Relaxed structures: Cu2HfSSe2

Films of Cu2HfSSe2 with (001) faces were cut to different thicknesses. Each has the bulk's composition, and bare surfaces. Indices refer to the conventional cell of the ordered crystal (C2/m). The in-plane lattice was held at the bulk's, and all atoms relaxed.

The (001) surface of Cu2HfSSe2 (C2/m), 6.6 Å film, relaxed in HSE06:
12
Lattice="9.6297 -0.0024 0 -0.765 3.7639 0 0 0 18.7975" pbc="T T F"
Cu 3.991 2.771 6.69
Se 1.645 2.294 6.945
Se 5.132 1.043 7.936
Cu 1.37 0.279 8.238
S 7.898 3.565 8.419
Hf 2.977 2.565 9.158
Hf 7.284 1.48 9.639
S 2.363 0.48 10.379
Cu 0.026 0.005 10.56
Se 5.129 3.002 10.862
Se 8.616 1.751 11.853
Cu 6.27 1.274 12.108

The (001) surface of Cu2HfSSe2 (C2/m), 6.6 Å film, relaxed in PBEsol:
12
Lattice="9.4922 0.0008 0 -0.7529 3.7062 0 0 0 18.7975" pbc="T T F"
Cu 3.876 2.718 6.789
Se 1.563 2.248 6.964
Se 5.069 1.031 7.932
Cu 1.368 0.278 8.296
S 7.823 3.52 8.378
Hf 2.916 2.523 9.194
Hf 7.2 1.464 9.604
S 2.293 0.466 10.42
Cu 0.009 0.001 10.501
Se 5.047 2.956 10.865
Se 8.553 1.739 11.833
Cu 6.24 1.269 12.009

The (001) surface of Cu2HfSSe2 (C2/m), 6.6 Å film, relaxed in r2SCAN:
12
Lattice="9.5909 -0.0024 0 -0.762 3.749 0 0 0 18.7975" pbc="T T F"
Cu 3.922 2.749 6.773
Se 1.596 2.276 6.963
Se 5.125 1.042 7.908
Cu 1.377 0.28 8.275
S 7.891 3.556 8.398
Hf 2.957 2.553 9.192
Hf 7.262 1.476 9.606
S 2.329 0.473 10.399
Cu 0.014 0.003 10.523
Se 5.094 2.987 10.889
Se 8.623 1.753 11.835
Cu 6.297 1.28 12.025

The (001) surface of Cu2HfSSe2 (C2/m), 13.3 Å film, relaxed in HSE06:
24
Lattice="9.6297 -0.0024 0 -0.765 3.7639 0 0 0 25.4397" pbc="T T F"
Cu 4.019 2.777 6.592
Se 1.661 2.297 6.838
Se 5.152 1.047 7.858
Cu 1.368 0.278 8.125
S 7.881 3.562 8.342
Hf 2.989 2.567 9.043
Hf 7.301 1.484 9.616
S 2.388 0.485 10.263
Cu 0.068 0.014 10.437
Se 5.186 3.014 10.773
Se 8.7 1.768 11.743
Cu 6.418 1.304 12.33
Cu 4.541 2.883 13.109
Se 2.26 2.419 13.696
Se 5.773 1.173 14.667
Cu 2.026 0.412 15.003
S 8.571 3.702 15.176
Hf 3.658 2.703 15.824
Hf 7.97 1.62 16.397
S 3.078 0.626 17.097
Cu 0.726 0.148 17.314
Se 5.807 3.14 17.582
Se -0.332 1.892 18.602
Cu 6.94 1.411 18.848

The (001) surface of Cu2HfSSe2 (C2/m), 13.3 Å film, relaxed in PBEsol:
24
Lattice="9.4922 0.0008 0 -0.7529 3.7062 0 0 0 25.4397" pbc="T T F"
Cu 3.883 2.72 6.786
Se 1.558 2.247 6.955
Se 5.065 1.03 7.947
Cu 1.342 0.274 8.286
S 7.793 3.515 8.392
Hf 2.896 2.519 9.173
Hf 7.199 1.464 9.67
S 2.294 0.467 10.41
Cu 0.022 0.004 10.492
Se 5.09 2.965 10.824
Se 8.578 1.744 11.831
Cu 6.281 1.277 12.283
Cu 4.523 2.85 13.157
Se 2.226 2.383 13.609
Se 5.714 1.162 14.615
Cu 2.043 0.416 14.948
S 8.51 3.66 15.03
Hf 3.605 2.663 15.77
Hf 7.908 1.608 16.267
S 3.011 0.612 17.047
Cu 0.723 0.146 17.154
Se 5.739 3.097 17.492
Se -0.247 1.879 18.484
Cu 6.921 1.407 18.654

The (001) surface of Cu2HfSSe2 (C2/m), 13.3 Å film, relaxed in r2SCAN:
24
Lattice="9.5909 -0.0024 0 -0.762 3.749 0 0 0 25.4397" pbc="T T F"
Cu 3.923 2.75 6.715
Se 1.584 2.274 6.902
Se 5.116 1.04 7.871
Cu 1.347 0.274 8.213
S 7.855 3.549 8.369
Hf 2.936 2.549 9.116
Hf 7.254 1.475 9.63
S 2.328 0.473 10.334
Cu 0.028 0.006 10.464
Se 5.137 2.996 10.806
Se 8.648 1.758 11.781
Cu 6.351 1.291 12.294
Cu 4.563 2.88 13.146
Se 2.267 2.413 13.659
Se 5.778 1.174 14.634
Cu 2.058 0.418 14.975
S 8.586 3.697 15.106
Hf 3.66 2.696 15.81
Hf 7.979 1.622 16.324
S 3.059 0.622 17.07
Cu 0.739 0.15 17.227
Se 5.799 3.13 17.569
Se -0.261 1.899 18.538
Cu 6.992 1.421 18.725

The (001) surface of Cu2HfSSe2 (C2/m), 19.9 Å film, relaxed in HSE06:
36
Lattice="9.6297 -0.0024 0 -0.765 3.7639 0 0 0 32.082" pbc="T T F"
Cu 4.036 2.78 6.493
Se 1.679 2.301 6.742
Se 5.171 1.051 7.76
Cu 1.385 0.282 8.031
S 7.898 3.565 8.248
Hf 3.007 2.571 8.945
Hf 7.321 1.488 9.524
S 2.408 0.49 10.168
Cu 0.088 0.018 10.342
Se 5.206 3.018 10.675
Se 8.719 1.772 11.649
Cu 6.441 1.309 12.248
Cu 4.547 2.884 12.999
Se 2.265 2.42 13.589
Se 5.793 1.178 14.582
Cu 2.019 0.41 14.891
S 8.55 3.698 15.104
Hf 3.669 2.706 15.701
Hf 7.988 1.624 16.381
S 3.107 0.632 16.978
Cu 0.773 0.157 17.191
Se 5.864 3.152 17.5
Se -0.237 1.912 18.493
Cu 7.11 1.445 19.083
Cu 5.216 3.02 19.834
Se 2.938 2.557 20.433
Se 6.451 1.311 21.407
Cu 2.704 0.55 21.74
S 0.384 0.078 21.914
Hf 4.336 2.841 22.558
Hf 8.65 1.758 23.137
S 3.759 0.764 23.834
Cu 1.408 0.286 24.051
Se 6.486 3.278 24.322
Se 0.349 2.03 25.34
Cu 7.621 1.549 25.589

The (001) surface of Cu2HfSSe2 (C2/m), 19.9 Å film, relaxed in PBEsol:
36
Lattice="9.4922 0.0008 0 -0.7529 3.7062 0 0 0 32.082" pbc="T T F"
Cu 3.871 2.718 6.782
Se 1.547 2.245 6.952
Se 5.054 1.028 7.945
Cu 1.33 0.271 8.283
S 7.782 3.512 8.391
Hf 2.885 2.517 9.169
Hf 7.19 1.463 9.67
S 2.284 0.465 10.407
Cu 0.011 0.002 10.491
Se 5.08 2.963 10.821
Se 8.568 1.743 11.831
Cu 6.273 1.276 12.287
Cu 4.507 2.847 13.145
Se 2.208 2.379 13.599
Se 5.711 1.162 14.62
Cu 2.016 0.411 14.938
S 8.476 3.653 15.049
Hf 3.589 2.66 15.745
Hf 7.903 1.607 16.337
S 3.016 0.614 17.033
Cu 0.737 0.149 17.144
Se 5.781 3.105 17.462
Se -0.208 1.887 18.483
Cu 6.985 1.42 18.937
Cu 5.219 2.991 19.795
Se 2.924 2.524 20.251
Se 6.412 1.304 21.261
Cu 2.741 0.558 21.591
S 0.469 0.095 21.675
Hf 4.303 2.804 22.412
Hf 8.607 1.75 22.913
S 3.71 0.754 23.691
Cu 1.423 0.288 23.799
Se 6.438 3.238 24.138
Se 0.453 2.021 25.13
Cu 7.621 1.549 25.3

The (001) surface of Cu2HfSSe2 (C2/m), 19.9 Å film, relaxed in r2SCAN:
36
Lattice="9.5909 -0.0024 0 -0.762 3.749 0 0 0 32.082" pbc="T T F"
Cu 3.924 2.75 6.665
Se 1.584 2.274 6.851
Se 5.115 1.04 7.82
Cu 1.346 0.274 8.161
S 7.854 3.549 8.32
Hf 2.934 2.549 9.064
Hf 7.254 1.475 9.581
S 2.327 0.473 10.282
Cu 0.026 0.006 10.416
Se 5.136 2.996 10.752
Se 8.644 1.758 11.732
Cu 6.35 1.291 12.251
Cu 4.547 2.877 13.081
Se 2.246 2.408 13.596
Se 5.77 1.173 14.588
Cu 2.026 0.412 14.913
S 8.548 3.689 15.082
Hf 3.642 2.692 15.73
Hf 7.968 1.62 16.352
S 3.062 0.622 17
Cu 0.755 0.153 17.169
Se 5.84 3.139 17.494
Se -0.227 1.906 18.486
Cu 7.063 1.435 19.001
Cu 5.26 3.021 19.831
Se 2.966 2.554 20.35
Se 6.474 1.316 21.33
Cu 2.755 0.559 21.666
S 0.454 0.092 21.8
Hf 4.356 2.837 22.501
Hf 8.676 1.763 23.018
S 3.756 0.763 23.762
Cu 1.436 0.291 23.921
Se 6.495 3.272 24.262
Se 0.435 2.04 25.231
Cu 7.686 1.562 25.417
